Relaxed structures: Zn2STe

In Zn2STe, one Zn atom in 24 (site 1 of 8) was replaced by Al or Sb. All runs used one cell of 48 atoms, in which the atoms and the lattice relaxed.

Zn2STe (P3m1), relaxed in r2SCAN:
{"group": "P3m1", "cell": {"a": 4.072, "c": 26.692}, "sites": [["S", "1b", "1/3", "2/3", 0.3564], ["S", "1b", "1/3", "2/3", 0.8319], ["S", "1c", "2/3", "1/3", 0.469], ["S", "1c", "2/3", "1/3", 0.7193], ["Te", "1b", "1/3", "2/3", 0.0927], ["Te", "1b", "1/3", "2/3", 0.5927], ["Te", "1c", "2/3", "1/3", 0.2297], ["Te", "1c", "2/3", "1/3", 0.9556], ["Zn", "1b", "1/3", "2/3", 0.2691], ["Zn", "1b", "1/3", "2/3", 0.4935], ["Zn", "1b", "1/3", "2/3", 0.7441], ["Zn", "1b", "1/3", "2/3", 0.9945], ["Zn", "1c", "2/3", "1/3", 0.1316], ["Zn", "1c", "2/3", "1/3", 0.3812], ["Zn", "1c", "2/3", "1/3", 0.6321], ["Zn", "1c", "2/3", "1/3", 0.8564]]}

Zn2STe (P3m1), relaxed in r2SCAN+D3(BJ)-ATM:
{"group": "P3m1", "cell": {"a": 4.053, "c": 26.59}, "sites": [["S", "1b", "1/3", "2/3", 0.3565], ["S", "1b", "1/3", "2/3", 0.8319], ["S", "1c", "2/3", "1/3", 0.469], ["S", "1c", "2/3", "1/3", 0.7194], ["Te", "1b", "1/3", "2/3", 0.0927], ["Te", "1b", "1/3", "2/3", 0.5926], ["Te", "1c", "2/3", "1/3", 0.2297], ["Te", "1c", "2/3", "1/3", 0.9555], ["Zn", "1b", "1/3", "2/3", 0.2692], ["Zn", "1b", "1/3", "2/3", 0.4935], ["Zn", "1b", "1/3", "2/3", 0.7441], ["Zn", "1b", "1/3", "2/3", 0.9946], ["Zn", "1c", "2/3", "1/3", 0.1317], ["Zn", "1c", "2/3", "1/3", 0.3812], ["Zn", "1c", "2/3", "1/3", 0.6321], ["Zn", "1c", "2/3", "1/3", 0.8563]]}

Al substituting for Zn (site 1 of 8) in Zn2STe (P3m1), 1 in 24, relaxed in r2SCAN:
{"group": "P31m", "cell": {"a": 7.071, "c": 26.771}, "sites": [["Al", "1a", 0, 0, 0.9946], ["S", "1a", 0, 0, 0.3572], ["S", "1a", 0, 0, 0.8311], ["S", "2b", "1/3", "2/3", 0.3572], ["S", "2b", "1/3", "2/3", 0.8314], ["S", "3c", 0, 0.6666, 0.7189], ["S", "3c", 0, 0.6667, 0.4695], ["Te", "1a", 0, 0, 0.0941], ["Te", "1a", 0, 0, 0.5927], ["Te", "2b", "1/3", "2/3", 0.0942], ["Te", "2b", "1/3", "2/3", 0.5927], ["Te", "3c", 0, 0.6664, 0.9547], ["Te", "3c", 0, 0.667, 0.2312], ["Zn", "1a", 0, 0, 0.2712], ["Zn", "1a", 0, 0, 0.4934], ["Zn", "1a", 0, 0, 0.7423], ["Zn", "2b", "1/3", "2/3", 0.271], ["Zn", "2b", "1/3", "2/3", 0.4934], ["Zn", "2b", "1/3", "2/3", 0.7426], ["Zn", "2b", "1/3", "2/3", 0.9966], ["Zn", "3c", 0, 0.6638, 0.1341], ["Zn", "3c", 0, 0.6665, 0.3821], ["Zn", "3c", 0, 0.6666, 0.6315], ["Zn", "3c", 0, 0.6673, 0.8498]]}

Al substituting for Zn (site 1 of 8) in Zn2STe (P3m1), 1 in 24, relaxed in PBEsol:
{"group": "P31m", "cell": {"a": 7.017, "c": 26.589}, "sites": [["Al", "1a", 0, 0, 0.0056], ["S", "1a", 0, 0, 0.1689], ["S", "1a", 0, 0, 0.6424], ["S", "2b", "1/3", "2/3", 0.1685], ["S", "2b", "1/3", "2/3", 0.6426], ["S", "3c", 0, 0.3333, 0.5303], ["S", "3c", 0, 0.3334, 0.2809], ["Te", "1a", 0, 0, 0.4074], ["Te", "1a", 0, 0, 0.9059], ["Te", "2b", "1/3", "2/3", 0.4074], ["Te", "2b", "1/3", "2/3", 0.906], ["Te", "3c", 0, 0.3329, 0.7688], ["Te", "3c", 0, 0.3351, 0.046], ["Zn", "1a", 0, 0, 0.2578], ["Zn", "1a", 0, 0, 0.5067], ["Zn", "1a", 0, 0, 0.7286], ["Zn", "2b", "1/3", "2/3", 0.0035], ["Zn", "2b", "1/3", "2/3", 0.2575], ["Zn", "2b", "1/3", "2/3", 0.5067], ["Zn", "2b", "1/3", "2/3", 0.7288], ["Zn", "3c", 0, 0.3326, 0.1503], ["Zn", "3c", 0, 0.3334, 0.3683], ["Zn", "3c", 0, 0.3335, 0.6178], ["Zn", "3c", 0, 0.3363, 0.8658]]}

Sb substituting for Zn (site 1 of 8) in Zn2STe (P3m1), 1 in 24, spin-polarized, relaxed in r2SCAN:
{"group": "P31m", "cell": {"a": 7.031, "c": 27.224}, "sites": [["S", "1a", 0, 0, 0.3561], ["S", "1a", 0, 0, 0.827], ["S", "2b", "1/3", "2/3", 0.3607], ["S", "2b", "1/3", "2/3", 0.8256], ["S", "3c", 0, 0.3319, 0.4697], ["S", "3c", 0, 0.3329, 0.7155], ["Sb", "1a", 0, 0, 0.0139], ["Te", "1a", 0, 0, 0.1214], ["Te", "1a", 0, 0, 0.5913], ["Te", "2b", "1/3", "2/3", 0.0898], ["Te", "2b", "1/3", "2/3", 0.591], ["Te", "3c", 0, 0.3367, 0.948], ["Te", "3c", 0, 0.3437, 0.2346], ["Zn", "1a", 0, 0, 0.2687], ["Zn", "1a", 0, 0, 0.4942], ["Zn", "1a", 0, 0, 0.7406], ["Zn", "2b", "1/3", "2/3", 0.276], ["Zn", "2b", "1/3", "2/3", 0.4935], ["Zn", "2b", "1/3", "2/3", 0.7395], ["Zn", "2b", "1/3", "2/3", 0.99], ["Zn", "3c", 0, 0.3297, 0.3835], ["Zn", "3c", 0, 0.3335, 0.6299], ["Zn", "3c", 0, 0.3362, 0.8499], ["Zn", "3c", 0, 0.3592, 0.1372]]}

Sb substituting for Zn (site 1 of 8) in Zn2STe (P3m1), 1 in 24, spin-polarized, relaxed in PBEsol:
{"group": "P31m", "cell": {"a": 6.974, "c": 27.048}, "sites": [["S", "1a", 0, 0, 0.3558], ["S", "1a", 0, 0, 0.8272], ["S", "2b", "1/3", "2/3", 0.3609], ["S", "2b", "1/3", "2/3", 0.8261], ["S", "3c", 0, 0.667, 0.7159], ["S", "3c", 0, 0.6682, 0.4698], ["Sb", "1a", 0, 0, 0.0129], ["Te", "1a", 0, 0, 0.1212], ["Te", "1a", 0, 0, 0.5913], ["Te", "2b", "1/3", "2/3", 0.0894], ["Te", "2b", "1/3", "2/3", 0.5909], ["Te", "3c", 0, 0.656, 0.2342], ["Te", "3c", 0, 0.6639, 0.9481], ["Zn", "1a", 0, 0, 0.2685], ["Zn", "1a", 0, 0, 0.4942], ["Zn", "1a", 0, 0, 0.7404], ["Zn", "2b", "1/3", "2/3", 0.2762], ["Zn", "2b", "1/3", "2/3", 0.4934], ["Zn", "2b", "1/3", "2/3", 0.7395], ["Zn", "2b", "1/3", "2/3", 0.9908], ["Zn", "3c", 0, 0.6398, 0.1373], ["Zn", "3c", 0, 0.6648, 0.8493], ["Zn", "3c", 0, 0.6664, 0.6302], ["Zn", "3c", 0, 0.6707, 0.3835]]}

Sb substituting for Zn (site 1 of 8) in Zn2STe (P3m1), 1 in 24, spin-polarized, relaxed in r2SCAN+D3(BJ)-ATM:
{"group": "P31m", "cell": {"a": 6.996, "c": 27.121}, "sites": [["S", "1a", 0, 0, 0.173], ["S", "1a", 0, 0, 0.6441], ["S", "2b", "1/3", "2/3", 0.1742], ["S", "2b", "1/3", "2/3", 0.6391], ["S", "3c", 0, 0.667, 0.2844], ["S", "3c", 0, 0.6682, 0.5303], ["Sb", "1a", 0, 0, 0.9854], ["Te", "1a", 0, 0, 0.4087], ["Te", "1a", 0, 0, 0.878], ["Te", "2b", "1/3", "2/3", 0.4092], ["Te", "2b", "1/3", "2/3", 0.9106], ["Te", "3c", 0, 0.6557, 0.7656], ["Te", "3c", 0, 0.6649, 0.0521], ["Zn", "1a", 0, 0, 0.2594], ["Zn", "1a", 0, 0, 0.5057], ["Zn", "1a", 0, 0, 0.7316], ["Zn", "2b", "1/3", "2/3", 0.0103], ["Zn", "2b", "1/3", "2/3", 0.2605], ["Zn", "2b", "1/3", "2/3", 0.5065], ["Zn", "2b", "1/3", "2/3", 0.7238], ["Zn", "3c", 0, 0.6396, 0.8629], ["Zn", "3c", 0, 0.664, 0.1501], ["Zn", "3c", 0, 0.6664, 0.37], ["Zn", "3c", 0, 0.6707, 0.6165]]}
